Relaxed structures: LuTaO4

In LuTaO4, one Lu atom in 4 was replaced by Sb, Te or Re. All runs used one cell of 24 atoms, in which the atoms and the lattice relaxed.

Sb substituting for Lu in LuTaO4 (C2/c), 1 in 4, relaxed in HSE06:
24
Lattice="-0.2023 -5.4599 -3.8561 -0.2023 5.4599 -3.8561 6.9115 0 0.1019" pbc="T T T"
O 4.086 -0.344 -6.775
Ta 2.238 1.058 -6.71
O 0.39 -0.344 -6.645
O 1.987 -2.291 -5.211
O 2.331 0.245 -4.97
O 5.457 3.151 -5.048
Ta 0.551 -1.052 -4.839
Lu 0.604 4.021 -4.843
Lu 4.074 -1.438 -4.721
O 5.751 0.358 -4.634
O 6.132 -2.309 -4.414
O 2.691 3.169 -4.353
O 0.359 2.3 -3.272
O 3.816 -3.178 -3.184
O 0.584 -0.409 -3.02
Sb 2.44 1.736 -2.854
Lu 5.896 -3.991 -2.803
Ta 5.896 1.05 -2.803
O 4.296 -0.409 -2.688
O 1.064 -3.178 -2.524
O 4.521 2.3 -2.436
O 6.041 0.358 -0.972
Ta 4.33 -1.052 -0.869
O 2.55 0.245 -0.738

Sb substituting for Lu in LuTaO4 (C2/c), 1 in 4, relaxed in PBEsol:
24
Lattice="-0.1837 -5.4257 -3.8309 -0.1837 5.4257 -3.8309 6.8858 0 0.0692" pbc="T T T"
O 4.091 -0.337 -6.748
Ta 2.261 1.068 -6.678
O 0.43 -0.337 -6.608
O 2.018 -2.286 -5.151
O 5.468 3.116 -5.055
O 2.37 0.262 -4.922
Ta 0.585 -1.064 -4.805
Lu 0.621 4 -4.807
Lu 4.084 -1.426 -4.719
O 5.74 0.347 -4.641
O 6.123 -2.31 -4.401
O 2.687 3.139 -4.374
O 3.83 -3.14 -3.187
O 0.374 2.307 -3.247
O 0.632 -0.387 -2.989
Lu 5.887 -3.975 -2.813
Ta 5.887 1.049 -2.813
Sb 2.444 1.648 -2.847
O 4.257 -0.387 -2.706
O 1.059 -3.14 -2.508
O 4.515 2.307 -2.447
O 6.035 0.347 -0.985
Ta 4.304 -1.064 -0.89
O 2.519 0.262 -0.772

Sb substituting for Lu in LuTaO4 (C2/c), 1 in 4, relaxed in r2SCAN:
24
Lattice="-0.1932 -5.4521 -3.8441 -0.1932 5.4521 -3.8441 6.9155 0 0.0851" pbc="T T T"
O 4.114 -0.347 -6.765
Ta 2.255 1.074 -6.695
O 0.396 -0.347 -6.625
O 2.009 -2.294 -5.185
O 2.36 0.25 -4.958
O 5.481 3.137 -5.048
Ta 0.565 -1.067 -4.825
Lu 0.614 4.025 -4.828
Lu 4.09 -1.427 -4.718
O 5.751 0.359 -4.636
O 6.139 -2.315 -4.413
O 2.694 3.158 -4.361
O 0.371 2.309 -3.261
O 3.836 -3.164 -3.184
O 0.603 -0.407 -3.011
Sb 2.448 1.712 -2.851
Lu 5.906 -3.994 -2.809
Ta 5.906 1.06 -2.809
O 4.293 -0.407 -2.692
O 1.061 -3.164 -2.518
O 4.526 2.309 -2.442
O 6.061 0.359 -0.982
Ta 4.332 -1.067 -0.877
O 2.537 0.25 -0.744

Sb substituting for Lu in LuTaO4 (C2/c), 1 in 4, relaxed in r2SCAN+D3(BJ):
24
Lattice="-0.1897 -5.4288 -3.8329 -0.1897 5.4288 -3.8329 6.9001 0 0.0792" pbc="T T T"
O 4.107 -0.342 -6.748
Ta 2.256 1.073 -6.678
O 0.405 -0.342 -6.607
O 2.011 -2.292 -5.166
O 5.475 3.117 -5.036
O 2.361 0.251 -4.941
Ta 0.57 -1.068 -4.811
Lu 0.618 4.009 -4.814
Lu 4.083 -1.42 -4.709
O 5.741 0.355 -4.628
O 6.126 -2.312 -4.408
O 2.69 3.137 -4.357
O 3.831 -3.142 -3.176
O 0.376 2.306 -3.247
O 0.609 -0.402 -3
Lu 5.895 -3.978 -2.805
Ta 5.895 1.059 -2.805
Sb 2.445 1.69 -2.845
O 4.282 -0.402 -2.689
O 1.059 -3.142 -2.514
O 4.514 2.306 -2.443
O 6.049 0.355 -0.982
Ta 4.321 -1.068 -0.879
O 2.53 0.251 -0.749

Te substituting for Lu in LuTaO4 (C2/c), 1 in 4, spin-polarized, relaxed in HSE06:
24
Lattice="-0.2231 -5.5288 -3.8718 -0.2231 5.5288 -3.8718 6.8463 0 0.1422" pbc="T T T"
O 0.315 -0.349 -6.695
O 4.039 -0.349 -6.75
Ta 2.177 1.066 -6.722
O 1.966 -2.246 -5.295
O 2.234 0.246 -4.997
O 5.376 3.191 -5.009
Ta 0.513 -1.051 -4.893
Lu 4.01 -1.449 -4.701
O 5.665 0.364 -4.611
O 6.047 -2.338 -4.421
O 2.61 3.282 -4.278
O 0.377 2.279 -3.338
O 3.764 -3.219 -3.155
O 0.556 -0.426 -3.042
Te 2.4 1.722 -2.851
Lu 5.823 -4.031 -2.779
Ta 5.823 1.031 -2.779
O 4.244 -0.426 -2.659
O 1.036 -3.219 -2.546
O 4.423 2.279 -2.363
Lu 0.79 -1.449 -1
O 5.981 0.364 -0.947
Ta 4.287 -1.051 -0.808
O 2.566 0.246 -0.704

Te substituting for Lu in LuTaO4 (C2/c), 1 in 4, spin-polarized, relaxed in PBEsol:
24
Lattice="-0.1898 -5.4082 -3.8321 -0.1898 5.4082 -3.8321 6.8855 0 0.0794" pbc="T T T"
O 4.052 -0.325 -6.722
Ta 2.25 1.051 -6.676
O 0.448 -0.325 -6.631
O 2.023 -2.285 -5.234
O 5.454 3.091 -5.048
O 2.34 0.276 -4.891
Ta 0.569 -1.044 -4.813
Lu 0.6 3.987 -4.815
Lu 4.09 -1.421 -4.706
O 5.749 0.325 -4.648
O 6.121 -2.317 -4.394
O 2.666 3.124 -4.287
O 0.393 2.284 -3.266
O 3.812 -3.116 -3.175
O 0.631 -0.379 -2.977
Lu 5.882 -3.949 -2.805
Ta 5.882 1.016 -2.805
Te 2.44 1.662 -2.844
O 4.248 -0.379 -2.712
O 1.068 -3.116 -2.513
O 4.487 2.284 -2.422
O 6.016 0.325 -0.961
Ta 4.31 -1.044 -0.875
O 2.54 0.276 -0.798

Te substituting for Lu in LuTaO4 (C2/c), 1 in 4, spin-polarized, relaxed in r2SCAN:
24
Lattice="-0.2186 -5.5038 -3.8599 -0.2186 5.5038 -3.8599 6.8638 0 0.1327" pbc="T T T"
O 0.332 -0.351 -6.678
O 4.051 -0.351 -6.732
Ta 2.191 1.076 -6.705
O 1.987 -2.254 -5.27
O 2.254 0.26 -4.969
O 5.398 3.162 -5.011
Ta 0.524 -1.06 -4.875
Lu 4.034 -1.436 -4.692
O 5.678 0.359 -4.612
O 6.067 -2.341 -4.407
O 2.615 3.25 -4.28
O 0.371 2.287 -3.336
O 3.784 -3.192 -3.152
O 0.567 -0.424 -3.027
Lu 5.842 -4.018 -2.779
Ta 5.842 1.036 -2.779
Te 2.41 1.702 -2.845
O 4.253 -0.424 -2.663
O 1.036 -3.192 -2.539
O 4.449 2.287 -2.354
Lu 0.786 -1.436 -0.999
O 6.005 0.359 -0.946
Ta 4.296 -1.06 -0.815
O 2.566 0.26 -0.721

Te substituting for Lu in LuTaO4 (C2/c), 1 in 4, spin-polarized, relaxed in r2SCAN+D3(BJ):
24
Lattice="-0.214 -5.4755 -3.8487 -0.214 5.4755 -3.8487 6.851 0 0.1249" pbc="T T T"
O 0.344 -0.346 -6.66
O 4.045 -0.346 -6.717
Ta 2.195 1.072 -6.688
O 1.988 -2.256 -5.251
O 2.26 0.26 -4.951
O 5.397 3.138 -5.003
Ta 0.529 -1.059 -4.86
Lu 4.029 -1.427 -4.683
O 5.672 0.356 -4.607
O 6.057 -2.338 -4.401
O 2.615 3.22 -4.277
O 0.377 2.284 -3.321
O 3.781 -3.166 -3.146
O 0.575 -0.417 -3.016
Lu 5.834 -3.997 -2.777
Ta 5.834 1.035 -2.777
Te 2.409 1.683 -2.84
O 4.243 -0.417 -2.663
O 1.037 -3.166 -2.533
O 4.44 2.284 -2.359
Lu 0.788 -1.427 -0.996
O 5.996 0.356 -0.948
Ta 4.289 -1.059 -0.82
O 2.557 0.26 -0.729

Re substituting for Lu in LuTaO4 (C2/c), 1 in 4, spin-polarized, relaxed in HSE06:
24
Lattice="-0.1734 -5.4675 -3.7526 -0.1734 5.4675 -3.7526 6.8894 0 0.0502" pbc="T T T"
O 3.978 -0.334 -6.595
O 0.582 -0.334 -6.502
Ta 2.28 1.072 -6.548
O 2.038 -2.247 -5.065
O 5.493 3.132 -4.856
Ta 0.61 -1.075 -4.685
Lu 0.65 4.019 -4.702
Lu 4.084 -1.449 -4.642
O 5.804 0.333 -4.605
O 2.355 0.416 -4.647
O 6.13 -2.336 -4.438
O 2.696 3.221 -4.279
O 0.486 2.165 -3.169
O 3.831 -3.174 -3.098
O 0.539 -0.475 -2.884
Lu 5.898 -3.968 -2.771
Ta 5.898 1.028 -2.771
Re 2.453 1.816 -2.796
O 4.368 -0.475 -2.707
O 1.076 -3.174 -2.493
O 4.421 2.165 -2.422
Ta 4.297 -1.075 -0.906
O 5.992 0.333 -0.936
O 2.552 0.416 -0.944

Re substituting for Lu in LuTaO4 (C2/c), 1 in 4, spin-polarized, relaxed in PBEsol:
24
Lattice="-0.1603 -5.4312 -3.7313 -0.1603 5.4312 -3.7313 6.8568 0 0.0273" pbc="T T T"
O 3.976 -0.314 -6.552
O 0.605 -0.314 -6.487
Ta 2.291 1.053 -6.52
O 2.041 -2.244 -5.082
O 5.484 3.078 -4.84
Ta 0.62 -1.06 -4.654
Lu 0.657 3.985 -4.675
Lu 4.084 -1.446 -4.633
O 5.792 0.313 -4.615
O 2.358 0.416 -4.582
O 6.114 -2.354 -4.441
O 2.701 3.187 -4.225
O 0.512 2.163 -3.176
O 3.819 -3.132 -3.101
Lu 5.879 -3.941 -2.775
O 0.545 -0.457 -2.847
Ta 5.879 1.032 -2.775
Re 2.451 1.795 -2.788
O 4.357 -0.457 -2.729
O 1.083 -3.132 -2.476
O 4.39 2.163 -2.4
O 2.544 0.416 -0.994
Ta 4.282 -1.06 -0.922
O 5.967 0.313 -0.935

Re substituting for Lu in LuTaO4 (C2/c), 1 in 4, spin-polarized, relaxed in r2SCAN:
24
Lattice="-0.1669 -5.4557 -3.7478 -0.1669 5.4557 -3.7478 6.8865 0 0.0383" pbc="T T T"
O 3.995 -0.333 -6.591
O 0.585 -0.333 -6.498
Ta 2.29 1.073 -6.544
O 2.047 -2.251 -5.063
O 5.506 3.109 -4.86
Ta 0.614 -1.081 -4.678
Lu 0.658 4.016 -4.699
Lu 4.089 -1.44 -4.642
O 5.799 0.33 -4.611
O 2.373 0.414 -4.637
O 6.128 -2.347 -4.443
O 2.701 3.204 -4.277
O 0.496 2.174 -3.177
O 3.838 -3.159 -3.103
O 0.552 -0.467 -2.879
Lu 5.901 -3.969 -2.777
Ta 5.901 1.039 -2.777
Re 2.457 1.807 -2.797
O 4.363 -0.467 -2.714
O 1.077 -3.159 -2.49
O 4.418 2.174 -2.416
O 2.542 0.414 -0.956
Ta 4.301 -1.081 -0.915
O 6.002 0.33 -0.944

Re substituting for Lu in LuTaO4 (C2/c), 1 in 4, spin-polarized, relaxed in r2SCAN+D3(BJ):
24
Lattice="-0.1643 -5.4326 -3.7377 -0.1643 5.4326 -3.7377 6.8733 0 0.034" pbc="T T T"
O 3.991 -0.329 -6.576
O 0.589 -0.329 -6.481
Ta 2.29 1.072 -6.528
O 2.047 -2.248 -5.048
O 5.499 3.086 -4.845
Ta 0.615 -1.079 -4.664
Lu 0.66 3.999 -4.685
Lu 4.084 -1.433 -4.634
O 5.789 0.325 -4.603
O 2.373 0.412 -4.621
O 6.119 -2.347 -4.439
O 2.697 3.184 -4.27
O 0.499 2.172 -3.174
O 3.834 -3.138 -3.095
O 0.554 -0.46 -2.869
Lu 5.891 -3.954 -2.773
Ta 5.891 1.041 -2.773
Re 2.454 1.792 -2.79
O 4.354 -0.46 -2.712
O 1.075 -3.138 -2.486
O 4.409 2.172 -2.407
O 2.536 0.412 -0.96
Ta 4.293 -1.079 -0.917
O 5.992 0.325 -0.944
